Relaxed structures: GeFCl

One point defect at a time was put into GeFCl: Cl vacancy (2-fold site); Ge interstitial. The perfect cell has 36 atoms. Its lattice was held, and the atoms relaxed.

GeFCl (P1), relaxed in rVV10:
36
Lattice="6.0351 3.7436 -6.1392 7.2982 -3.4726 5.7609 0.4162 -9.9419 0.2005" pbc="T T T"
Ge 6.539 -6.195 -5.782
Cl 6.946 -1.487 -3.815
Cl 4.932 -6.504 -3.652
Ge 6.781 0.798 -2.868
Ge 9.211 -4.128 -2.831
Ge 4.767 -4.219 -2.705
F 9.422 0.51 -2.44
F 7.408 -4.506 -2.277
F 4.977 0.419 -2.314
F 2.963 -4.597 -2.151
F 11.678 0.012 -1.202
F 7.234 -0.078 -1.076
F 9.664 -5.004 -1.038
F 5.22 -5.094 -0.912
F 2.789 -0.168 -0.949
Cl 9.307 -2.135 -0.177
Cl 11.737 -7.061 -0.14
Ge 11.407 -4.742 -0.058
Cl 4.863 -2.226 -0.051
Cl 7.293 -7.152 -0.014
Ge 9.393 -9.758 0.105
Cl 2.849 -7.242 0.112
Ge 6.963 -4.832 0.068
Cl 0.418 -2.316 0.075
Ge 4.949 -9.848 0.231
Ge 2.518 -4.922 0.194
Cl 9.8 -5.05 2.072
Cl 7.785 -10.067 2.235
Cl 5.355 -5.141 2.198
Cl 3.341 -10.157 2.361
Ge 9.635 -2.765 3.019
Ge 5.19 -2.856 3.145
Ge 7.621 -7.782 3.182
F 7.831 -3.144 3.573
F 5.817 -8.16 3.736
F 8.073 -8.657 4.975

A neutral Cl vacancy (2-fold site) in GeFCl (P1), 36-atom cell, spin-polarized, relaxed in rVV10:
35
Lattice="6.0351 3.7436 -6.1392 7.2982 -3.4726 5.7609 0.4162 -9.9419 0.2005" pbc="T T T"
Cl 6.75 -1.479 -3.759
Cl 4.793 -6.506 -3.614
Ge 6.844 0.814 -2.941
Ge 9.116 -4.17 -2.816
Ge 4.789 -4.252 -2.603
F 7.33 -4.614 -2.469
F 5.08 0.596 -2.212
F 2.958 -4.578 -1.994
F 11.596 -0.097 -1.466
F 7.5 0.154 -1.156
F 9.591 -5.029 -1.014
F 2.863 -0.121 -0.887
F 5.208 -5.017 -0.733
Ge 13.23 0.304 -0.441
Cl 11.654 -7.101 -0.123
Ge 11.348 -4.788 -0.056
Cl 9.245 -2.159 -0.059
Cl 5.008 -2.112 -0.141
Cl 0.382 -2.3 -0.017
Cl 2.85 -7.234 0.215
Ge 9.516 -9.774 0.307
Ge 4.987 -9.734 0.337
Ge 2.426 -4.91 0.256
Ge 6.834 -4.678 0.418
Cl 7.02 -7.015 0.504
Cl 7.886 -10.027 2.218
Cl 9.851 -5.039 2.154
Cl 3.466 -10.209 2.395
Ge 5.303 -3.103 2.615
F 3.598 -3.838 2.69
Ge 9.753 -2.748 3.081
Ge 7.649 -7.683 3.293
F 7.902 -3.133 3.612
F 5.824 -8.068 3.696
F 8.016 -8.74 5.04

A neutral Ge interstitial in GeFCl (P1), 36-atom cell, relaxed in rVV10 (doubtful: a reported test of magnetic order or of stability may not show what is said of it):
37
Lattice="6.0351 3.7436 -6.1392 7.2982 -3.4726 5.7609 0.4162 -9.9419 0.2005" pbc="T T T"
Ge 6.438 -6.111 -5.611
Cl 9.041 -6.525 -3.779
Cl 6.862 -1.626 -3.642
Cl 4.732 -6.502 -3.492
Ge 9.269 -4.278 -3.028
Ge 6.828 0.649 -2.753
Ge 4.751 -4.212 -2.578
F 9.363 0.484 -2.494
F 7.247 -4.542 -2.065
F 4.954 0.347 -2.146
F 2.87 -4.42 -1.935
F 9.797 -5.012 -1.209
F 11.586 0.02 -1.059
F 2.76 -0.272 -0.927
F 7.224 -0.154 -0.95
F 5.114 -5.074 -0.802
Cl 11.815 -6.985 -0.282
Cl 9.371 -2.323 -0.159
Cl 7.226 -7.122 -0.147
Ge 6.997 -4.696 -0.087
Ge 11.495 -4.613 -0.101
Cl 2.85 -7.316 0.01
Cl 4.873 -2.291 0.028
Ge 4.961 -9.892 0.195
Cl 0.409 -2.241 0.21
Ge 9.434 -9.952 0.291
Ge 2.372 -4.962 0.267
Ge 8.677 -7.537 2.065
Cl 9.462 -5.063 2.117
Cl 8.001 -10.245 2.3
Cl 5.435 -5.257 2.445
F 5.336 -8.369 2.55
Ge 9.514 -2.703 3.202
Ge 5.136 -2.844 3.281
Ge 6.566 -7.31 3.696
F 7.745 -3.05 3.863
F 8.019 -8.673 5.15
